YNiPb3 (Cmmm)

YNiPb3 was modelled from YNiSi3 (Cmmm) by replacing Si by Pb.

We optimised the atoms and lattice with plane-wave PBEsol in VASP, keeping the symmetry. For comparison we relaxed it with the machine-learned potential PET-OMat-S and LAK (VASP).

Computing times, on virtual CPUs of a shared server
Method | k-points | One run
PBEsol (VASP) | 7×7×7 | 2.8 min on 12 CPUs
LAK (VASP) | 7×7×7 | 8.6 min on 16 CPUs
PET-OMat-S | n/a | under 1 s on 1 CPU
One run is the wall time to compute the 10-atom cell from scratch, at fixed geometry with those k-points, plus any analysis of its bands, orbitals and charges, which differs between methods.

A machine-learned potential finds that this structure, once disturbed, distorts and gains at least 53 meV per atom. The density of states is a broadened average over interpolated bands, and can be 20% or more from the value at the Fermi level itself. The properties listed below are for a state with no moment on Ni.

data_YNiPb3
_symmetry_space_group_name_H-M 'Cmmm'
_symmetry_Int_Tables_number 65
_cell_length_a 4.616
_cell_length_b 24.324
_cell_length_c 4.487
_cell_angle_alpha 90
_cell_angle_beta 90
_cell_angle_gamma 90
loop_
_atom_site_label
_atom_site_fract_x
_atom_site_fract_y
_atom_site_fract_z
Pb1 0 0.4371 0
Pb2 0 0.213 0
Pb3 0 0.0619 0.5
Ni1 0 0.1122 0
Y1 0 0.3295 0.5

Property | Method and value
Formation energy (eV/atom) | PBEsol gives −0.143, PET-OMat-S gives −0.102
Volume per atom (Å³) | PBEsol gives 25.19, PET-OMat-S gives 26.61, LAK gives 27.85
Density of states at E_F (states/eV per atom) | PBEsol gives 0.43, LAK gives 0.49

It has no band gap in PBEsol, and the states at the Fermi level are mainly Y d, Ni d and Pb p.

At 0 K, PET-OMat-S finds it unstable, with imaginary vibration at the zone centre (down to 45i cm⁻¹).